Relaxed structures: Li3NpO4

In Li3NpO4, every O atom was replaced by S or Se. Each began in the structure of Li3NpO4, and the atoms and the lattice relaxed within its symmetry.

Li3NpSe4 (Fmmm), spin-polarized, relaxed in r2SCAN:
{"group": "Fmmm", "cell": {"a": 7.852, "b": 10.917, "c": 16.184}, "sites": [["Li", "8e", 0.25, 0.25, 0], ["Li", "8f", 0.25, 0.25, 0.25], ["Li", "8i", 0, 0, 0.3722], ["Np", "8i", 0, 0, 0.1263], ["Se", "8d", 0.25, 0, 0.25], ["Se", "8g", 0.2471, 0, 0], ["Se", "16m", 0, 0.2419, 0.1252]]}
